Relaxed structures: CaCu3O4

In CaCu3O4, one Ca atom in 4 was replaced by Y, Sb or Ba. All runs used one cell of 32 atoms, in which the atoms and the lattice relaxed.

CaCu3O4 (Cmmm), spin-polarized, relaxed in r2SCAN+D3(BJ):
{"group": "Cmmm", "cell": {"a": 5.409, "b": 10.801, "c": 3.221}, "sites": [["Ca", "2a", 0, 0, 0], ["Cu", "2c", 0, 0.5, 0.5], ["Cu", "4j", 0, 0.2506, 0.5], ["O", "8q", 0.2467, 0.1237, 0.5]]}

Y substituting for Ca in CaCu3O4 (Cmmm), 1 in 4, spin-polarized, relaxed in r2SCAN:
{"group": "Fmmm", "cell": {"a": 6.488, "b": 10.871, "c": 21.694}, "sites": [["Ca", "4b", 0, 0, 0.5], ["Ca", "8c", 0, 0.25, 0.25], ["Cu", "8d", 0.25, 0, 0.25], ["Cu", "8e", 0.25, 0.25, 0], ["Cu", "16j", 0.25, 0.25, 0.1243], ["Cu", "16n", 0.2462, 0, 0.1263], ["O", "32p", 0.2397, 0.12, 0.0608], ["O", "32p", 0.2495, 0.1273, 0.1882], ["Y", "4a", 0, 0, 0]]}

Y substituting for Ca in CaCu3O4 (Cmmm), 1 in 4, spin-polarized, relaxed in PBEsol (doubtful):
{"group": "Fmmm", "cell": {"a": 6.484, "b": 10.822, "c": 21.553}, "sites": [["Ca", "4b", 0, 0, 0.5], ["Ca", "8c", 0, 0.25, 0.25], ["Cu", "8d", 0.25, 0, 0.25], ["Cu", "8e", 0.25, 0.25, 0], ["Cu", "16j", 0.25, 0.25, 0.1238], ["Cu", "16n", 0.2445, 0, 0.1265], ["O", "32p", 0.2401, 0.1185, 0.0607], ["O", "32p", 0.2489, 0.1284, 0.1882], ["Y", "4a", 0, 0, 0]]}

Y substituting for Ca in CaCu3O4 (Cmmm), 1 in 4, spin-polarized, relaxed in r2SCAN+D3(BJ):
{"group": "Fmmm", "cell": {"a": 6.4, "b": 10.844, "c": 21.64}, "sites": [["Ca", "4b", 0, 0, 0.5], ["Ca", "8c", 0, 0.25, 0.25], ["Cu", "8d", 0.25, 0, 0.25], ["Cu", "8e", 0.25, 0.25, 0], ["Cu", "16j", 0.25, 0.25, 0.1243], ["Cu", "16n", 0.247, 0, 0.1264], ["O", "32p", 0.2406, 0.1199, 0.0609], ["O", "32p", 0.2497, 0.1273, 0.1882], ["Y", "4a", 0, 0, 0]]}

Sb substituting for Ca in CaCu3O4 (Cmmm), 1 in 4, spin-polarized, relaxed in r2SCAN:
{"group": "Fmm2", "cell": {"a": 10.892, "b": 21.803, "c": 6.666}, "sites": [["Ca", "4a", 0, 0, 0.5452], ["Ca", "8b", 0.25, 0.25, 0.001], ["Cu", "8c", 0, 0.126, 0.7495], ["Cu", "8c", 0, 0.1268, 0.2656], ["Cu", "8c", 0, 0.2497, 0.2515], ["Cu", "8d", 0.2449, 0, 0.7589], ["Cu", "16e", 0.2486, 0.1262, 0.2391], ["O", "16e", 0.1167, 0.0587, 0.2495], ["O", "16e", 0.1261, 0.1893, 0.7535], ["O", "16e", 0.1273, 0.1882, 0.2575], ["O", "16e", 0.1284, 0.0656, 0.7287], ["Sb", "4a", 0, 0, 0.074]]}

Sb substituting for Ca in CaCu3O4 (Cmmm), 1 in 4, spin-polarized, relaxed in PBEsol (doubtful):
{"group": "Fmm2", "cell": {"a": 10.831, "b": 21.674, "c": 6.621}, "sites": [["Ca", "4a", 0, 0, 0.5361], ["Ca", "8b", 0.25, 0.25, 0.0005], ["Cu", "8c", 0, 0.1258, 0.7516], ["Cu", "8c", 0, 0.1274, 0.2663], ["Cu", "8c", 0, 0.2494, 0.2476], ["Cu", "8d", 0.2446, 0, 0.7648], ["Cu", "16e", 0.2484, 0.1258, 0.2388], ["O", "16e", 0.1167, 0.059, 0.2498], ["O", "16e", 0.1256, 0.1886, 0.7522], ["O", "16e", 0.1264, 0.0653, 0.7342], ["O", "16e", 0.13, 0.1888, 0.2564], ["Sb", "4a", 0, 0, 0.062]]}

Sb substituting for Ca in CaCu3O4 (Cmmm), 1 in 4, spin-polarized, relaxed in r2SCAN+D3(BJ):
{"group": "Fmm2", "cell": {"a": 10.868, "b": 21.749, "c": 6.532}, "sites": [["Ca", "4a", 0, 0, 0.5422], ["Ca", "8b", 0.25, 0.25, 0.0022], ["Cu", "8c", 0, 0.1261, 0.7503], ["Cu", "8c", 0, 0.1268, 0.2644], ["Cu", "8c", 0, 0.2497, 0.2522], ["Cu", "8d", 0.2454, 0, 0.7586], ["Cu", "16e", 0.2485, 0.1261, 0.2398], ["O", "16e", 0.1167, 0.0588, 0.2482], ["O", "16e", 0.1263, 0.1893, 0.7542], ["O", "16e", 0.1272, 0.1882, 0.2573], ["O", "16e", 0.1281, 0.0655, 0.7308], ["Sb", "4a", 0, 0, 0.0664]]}

Ba substituting for Ca in CaCu3O4 (Cmmm), 1 in 4, spin-polarized, relaxed in r2SCAN:
{"group": "Fmmm", "cell": {"a": 6.905, "b": 10.875, "c": 21.738}, "sites": [["Ba", "4a", 0, 0, 0], ["Ca", "4b", 0, 0, 0.5], ["Ca", "8c", 0, 0.25, 0.25], ["Cu", "8d", 0.25, 0, 0.25], ["Cu", "8e", 0.25, 0.25, 0], ["Cu", "16j", 0.25, 0.25, 0.1262], ["Cu", "16n", 0.2276, 0, 0.3742], ["O", "32p", 0.2268, 0.1267, 0.4364], ["O", "32p", 0.2412, 0.1263, 0.3114]]}

Ba substituting for Ca in CaCu3O4 (Cmmm), 1 in 4, spin-polarized, relaxed in PBEsol (doubtful):
{"group": "Fmmm", "cell": {"a": 6.891, "b": 10.817, "c": 21.641}, "sites": [["Ba", "4a", 0, 0, 0], ["Ca", "4b", 0, 0, 0.5], ["Ca", "8c", 0, 0.25, 0.25], ["Cu", "8d", 0.25, 0, 0.25], ["Cu", "8e", 0.25, 0.25, 0], ["Cu", "16j", 0.25, 0.25, 0.1261], ["Cu", "16n", 0.2255, 0, 0.3739], ["O", "32p", 0.2275, 0.1258, 0.4359], ["O", "32p", 0.2402, 0.128, 0.3114]]}

Ba substituting for Ca in CaCu3O4 (Cmmm), 1 in 4, spin-polarized, relaxed in r2SCAN+D3(BJ):
{"group": "Fmmm", "cell": {"a": 6.795, "b": 10.854, "c": 21.692}, "sites": [["Ba", "4a", 0, 0, 0], ["Ca", "4b", 0, 0, 0.5], ["Ca", "8c", 0, 0.25, 0.25], ["Cu", "8d", 0.25, 0, 0.25], ["Cu", "8e", 0.25, 0.25, 0], ["Cu", "16j", 0.25, 0.25, 0.1262], ["Cu", "16n", 0.2284, 0, 0.3741], ["O", "32p", 0.2268, 0.1267, 0.4363], ["O", "32p", 0.2425, 0.1264, 0.3113]]}
